Relaxed structures: In6GaP4As3

In In6GaP4As3, every In atom was replaced by Al or Sb. Each began in the structure of In6GaP4As3, and the atoms and the lattice relaxed within its symmetry.

In6GaP4As3 (R3m), relaxed in PBEsol (VASP):
{"group": "R3m", "cell": {"a": 4.178, "c": 71.725}, "sites": [["As", "3a", 0, 0, 0.0345], ["As", "3a", 0, 0, 0.3233], ["As", "3a", 0, 0, 0.8926], ["Ga", "3a", 0, 0, 0.0004], ["In", "3a", 0, 0, 0.1421], ["In", "3a", 0, 0, 0.2864], ["In", "3a", 0, 0, 0.4283], ["In", "3a", 0, 0, 0.5726], ["In", "3a", 0, 0, 0.7145], ["In", "3a", 0, 0, 0.856], ["P", "3a", 0, 0, 0.1776], ["P", "3a", 0, 0, 0.4638], ["P", "3a", 0, 0, 0.6081], ["P", "3a", 0, 0, 0.7499]]}

Al6GaP4As3 (R3m), relaxed in r2SCAN (VASP):
{"group": "R3m", "cell": {"a": 3.93, "c": 67.365}, "sites": [["Al", "3a", 0, 0, 0.1444], ["Al", "3a", 0, 0, 0.2839], ["Al", "3a", 0, 0, 0.4285], ["Al", "3a", 0, 0, 0.5707], ["Al", "3a", 0, 0, 0.7154], ["Al", "3a", 0, 0, 0.8575], ["As", "3a", 0, 0, 0.1079], ["As", "3a", 0, 0, 0.679], ["As", "3a", 0, 0, 0.9632], ["Ga", "3a", 0, 0, 0.9996], ["P", "3a", 0, 0, 0.2487], ["P", "3a", 0, 0, 0.3933], ["P", "3a", 0, 0, 0.5355], ["P", "3a", 0, 0, 0.8223]]}

Al6GaP4As3 (R3m), relaxed in PBEsol (VASP):
{"group": "R3m", "cell": {"a": 3.93, "c": 67.354}, "sites": [["Al", "3a", 0, 0, 0.1445], ["Al", "3a", 0, 0, 0.2839], ["Al", "3a", 0, 0, 0.4285], ["Al", "3a", 0, 0, 0.5707], ["Al", "3a", 0, 0, 0.7154], ["Al", "3a", 0, 0, 0.8576], ["As", "3a", 0, 0, 0.108], ["As", "3a", 0, 0, 0.6789], ["As", "3a", 0, 0, 0.9633], ["Ga", "3a", 0, 0, 0.9996], ["P", "3a", 0, 0, 0.2486], ["P", "3a", 0, 0, 0.3933], ["P", "3a", 0, 0, 0.5355], ["P", "3a", 0, 0, 0.8223]]}

Sb6GaP4As3 (R3m), held on the lattice of In6GaP4As3, relaxed in r2SCAN (VASP):
{"group": "R3m", "cell": {"a": 4.194, "c": 71.952}, "sites": [["As", "3a", 0, 0, 0.0226], ["As", "3a", 0, 0, 0.3333], ["As", "3a", 0, 0, 0.8992], ["Ga", "3a", 0, 0, 0.9842], ["P", "3a", 0, 0, 0.18], ["P", "3a", 0, 0, 0.4599], ["P", "3a", 0, 0, 0.6316], ["P", "3a", 0, 0, 0.7415], ["Sb", "3a", 0, 0, 0.1426], ["Sb", "3a", 0, 0, 0.2809], ["Sb", "3a", 0, 0, 0.4228], ["Sb", "3a", 0, 0, 0.5837], ["Sb", "3a", 0, 0, 0.7067], ["Sb", "3a", 0, 0, 0.8611]]}

Sb6GaP4As3 (R3m), held on the lattice of In6GaP4As3, relaxed in PBEsol (VASP):
{"group": "R3m", "cell": {"a": 4.18, "c": 71.672}, "sites": [["As", "3a", 0, 0, 0.0214], ["As", "3a", 0, 0, 0.333], ["As", "3a", 0, 0, 0.8999], ["Ga", "3a", 0, 0, 0.983], ["P", "3a", 0, 0, 0.1802], ["P", "3a", 0, 0, 0.4601], ["P", "3a", 0, 0, 0.6322], ["P", "3a", 0, 0, 0.7411], ["Sb", "3a", 0, 0, 0.1427], ["Sb", "3a", 0, 0, 0.2812], ["Sb", "3a", 0, 0, 0.4228], ["Sb", "3a", 0, 0, 0.5847], ["Sb", "3a", 0, 0, 0.7059], ["Sb", "3a", 0, 0, 0.8618]]}
